Relaxed structures: Ba2RuNbO6

In Ba2RuNbO6 at 1.5 GPa, every Ba atom was replaced by Ca or Pb. Each began in the structure of Ba2RuNbO6, and the atoms and the lattice relaxed at 1.5 GPa within its symmetry.

Pb2RuNbO6 (P4/mmm), at 1.5 GPa, spin-polarized, relaxed in PBEsol:
{"group": "P4/mmm", "cell": {"a": 5.606, "c": 3.982}, "sites": [["Nb", "1a", 0, 0, 0], ["O", "1b", 0, 0, 0.5], ["O", "1d", 0.5, 0.5, 0.5], ["O", "4j", 0.2476, 0.2476, 0], ["Pb", "2e", 0, 0.5, 0.5], ["Ru", "1c", 0.5, 0.5, 0]]}
